Computed properties of Sc2LiAlGa (Pmc21)

Sc2LiAlGa was derived from Sc2AgGa2 (P4/mbm) by replacing Ag by Li, then replacing 50% of the Ga by Al in an ordered pattern.

Method
We optimised the atoms and lattice with plane-wave r2SCAN in our DFT code, keeping the symmetry. For comparison we relaxed it with the hybrid HSE06 (our DFT code), PBEsol (our DFT code) and the machine-learned potential PET-OMAD-S.

Computing times, on virtual CPUs of a shared AMD EPYC server
Method | k-points | One run
r2SCAN (our DFT code) | 4×4×7 | 49 s on 1 CPU
r2SCAN (GPAW) | 4×4×7 | not given
PBEsol (our DFT code) | 4×4×7 | 29 s on 1 CPU
r2SCAN+rVV10 (our DFT code) | 4×4×7 | 54 s on 4 CPUs
HSE06 (our DFT code) | 4×4×7 | 2 min on 2 CPUs
HSE12s (our DFT code) | 4×4×7 | 2.1 min on 2 CPUs
PET-OMAD-S | n/a | under 1 s on 1 CPU
One run is the wall time to compute the 10-atom cell from scratch, at fixed geometry with those k-points, plus any analysis of its bands, orbitals and charges, which differs between methods.

HSE06 tends to make a metal's bands too wide and its moments too large, so a GGA is often nearer to measurement. The density of states is a broadened average over interpolated bands, and can be 20% or more from the value at the Fermi level itself. The k-mesh alone can make changes of about 3% in the density of states, so its trend here is hardly resolved.

Structure
The crystal is orthorhombic (Pmc21). Its primitive cell in POSCAR format:
Sc2LiAlGa
1.0
6.8698 0 0
0 6.8579 0
0 0 4.184
Sc Ga Al Li
4 2 2 2
Direct
0.1707 0.6647 0
0.842 0.334 0
0.3293 0.1647 0
0.658 0.834 0
0.3645 0.8646 0.5
0.1355 0.3646 0.5
0.635 0.1345 0.5
0.865 0.6345 0.5
0.0046 0.0023 0.5
0.4954 0.5023 0.5

Properties
Method | Formation energy (eV/atom) | Volume per atom (Å³) | Bulk modulus (GPa) | Density of states within 0.4 eV of E_F (states/eV per atom)
r2SCAN | −0.389 | 19.71 | n/a | 0.69
HSE06 | −0.391 | 19.75 | n/a | 0.56
PBEsol | −0.356 | 19.20 | 63 | 0.74
PET-OMAD-S | −0.348 | 19.27 | 59 | n/a

It has no band gap in r2SCAN, and the states at the Fermi level are mainly Sc d. It has none in HSE06 or HSE12s either. GAM in the program VASP disagrees on the formation energy, giving −0.156 eV/atom.

Stability
At 0 K, PBEsol finds no imaginary vibration at the zone centre.